Relaxed structures: Nb2O5

In Nb2O5, every O atom was replaced by S or Se. Each began in the structure of Nb2O5, and the atoms and the lattice relaxed within its symmetry.

Nb2S5 (I4/mmm), unstable to distortion according to a learned potential, relaxed in PBEsol (VASP):
{"group": "I4/mmm", "cell": {"a": 6.428, "c": 11.402}, "sites": [["Nb", "4e", 0, 0, 0.1992], ["S", "2a", 0, 0, 0], ["S", "8f", 0.25, 0.25, 0.25]]}
